Relaxed structures: Ca2RhPdN

One point defect at a time was put into Ca2RhPdN: Pd-on-Ca antisite; Pd vacancy; Ca-on-Pd antisite. The perfect cell has 40 atoms. Its lattice was held, and the atoms relaxed.

A neutral Pd-on-Ca antisite in Ca2RhPdN (P4/mmm), 40-atom cell, relaxed in r2SCAN:
{"group": "Immm", "cell": {"a": 9.941, "b": 9.941, "c": 14.966}, "sites": [["Ca", "2b", 0, 0.5, 0.5], ["Ca", "2c", 0, 0, 0.5], ["Ca", "2d", 0, 0.5, 0], ["Ca", "4i", 0, 0, 0.2573], ["Ca", "4j", 0, 0.5, 0.2544], ["Ca", "8k", 0.25, 0.25, 0.25], ["Ca", "8n", 0.2416, 0.2472, 0], ["N", "4e", 0.2197, 0, 0], ["N", "4f", 0.2458, 0.5, 0], ["N", "8m", 0.2488, 0, 0.2497], ["Pd", "2a", 0, 0, 0], ["Pd", "8l", 0, 0.2276, 0.1233], ["Pd", "8l", 0, 0.25, 0.3816], ["Rh", "8m", 0.2277, 0, 0.1251], ["Rh", "8m", 0.2459, 0.5, 0.1251]]}

A neutral Pd-on-Ca antisite in Ca2RhPdN (P4/mmm), 40-atom cell, relaxed in PBEsol:
{"group": "Immm", "cell": {"a": 9.818, "b": 9.818, "c": 14.909}, "sites": [["Ca", "2b", 0, 0.5, 0.5], ["Ca", "2c", 0, 0, 0.5], ["Ca", "2d", 0, 0.5, 0], ["Ca", "4i", 0, 0, 0.2585], ["Ca", "4j", 0, 0.5, 0.2547], ["Ca", "8k", 0.25, 0.25, 0.25], ["Ca", "8n", 0.2413, 0.2472, 0], ["N", "4e", 0.2177, 0, 0], ["N", "4f", 0.2459, 0.5, 0], ["N", "8m", 0.2487, 0, 0.2497], ["Pd", "2a", 0, 0, 0], ["Pd", "8l", 0, 0.2273, 0.1236], ["Pd", "8l", 0, 0.2501, 0.3818], ["Rh", "8m", 0.2261, 0, 0.1251], ["Rh", "8m", 0.2459, 0.5, 0.1251]]}

A neutral Pd vacancy in Ca2RhPdN (P4/mmm), 40-atom cell, relaxed in r2SCAN (doubtful: the result may have an error that comes from the set-up or the analysis):
{"group": "I4/mmm", "cell": {"a": 9.941, "c": 14.966}, "sites": [["Ca", "16n", 0, 0.2498, 0.1245], ["Ca", "16n", 0, 0.2552, 0.3717], ["N", "16m", 0.2485, 0.2485, 0.3753], ["Pd", "2a", 0, 0, 0], ["Pd", "4c", 0, 0.5, 0], ["Pd", "4d", 0, 0.5, 0.25], ["Pd", "4e", 0, 0, 0.2473], ["Rh", "8f", 0.25, 0.25, 0.25], ["Rh", "8h", 0.248, 0.248, 0.5]]}

A neutral Pd vacancy in Ca2RhPdN (P4/mmm), 40-atom cell, relaxed in PBEsol (doubtful: the result may have an error that comes from the set-up or the analysis):
{"group": "I4/mmm", "cell": {"a": 9.818, "c": 14.909}, "sites": [["Ca", "16n", 0, 0.2496, 0.3755], ["Ca", "16n", 0, 0.2544, 0.1278], ["N", "16m", 0.2488, 0.2488, 0.1248], ["Pd", "2b", 0, 0, 0.5], ["Pd", "4c", 0, 0.5, 0], ["Pd", "4d", 0, 0.5, 0.25], ["Pd", "4e", 0, 0, 0.2527], ["Rh", "8f", 0.25, 0.25, 0.25], ["Rh", "8h", 0.2493, 0.2493, 0]]}

A neutral Ca-on-Pd antisite in Ca2RhPdN (P4/mmm), 40-atom cell, relaxed in r2SCAN (doubtful: the result may have an error that comes from the set-up or the analysis):
{"group": "I4/mmm", "cell": {"a": 9.941, "c": 14.966}, "sites": [["Ca", "2b", 0, 0, 0.5], ["Ca", "16n", 0, 0.2471, 0.123], ["Ca", "16n", 0, 0.2659, 0.3643], ["N", "16m", 0.247, 0.247, 0.3751], ["Pd", "2a", 0, 0, 0], ["Pd", "4c", 0, 0.5, 0], ["Pd", "4d", 0, 0.5, 0.25], ["Pd", "4e", 0, 0, 0.2627], ["Rh", "8f", 0.25, 0.25, 0.25], ["Rh", "8h", 0.2399, 0.2399, 0.5]]}

A neutral Ca-on-Pd antisite in Ca2RhPdN (P4/mmm), 40-atom cell, relaxed in PBEsol (doubtful: the result may have an error that comes from the set-up or the analysis):
{"group": "I4/mmm", "cell": {"a": 9.818, "c": 14.909}, "sites": [["Ca", "2a", 0, 0, 0], ["Ca", "16n", 0, 0.2469, 0.3771], ["Ca", "16n", 0, 0.2656, 0.1356], ["N", "16m", 0.247, 0.247, 0.1249], ["Pd", "2b", 0, 0, 0.5], ["Pd", "4c", 0, 0.5, 0], ["Pd", "4d", 0, 0.5, 0.25], ["Pd", "4e", 0, 0, 0.2399], ["Rh", "8f", 0.25, 0.25, 0.25], ["Rh", "8h", 0.2405, 0.2405, 0]]}
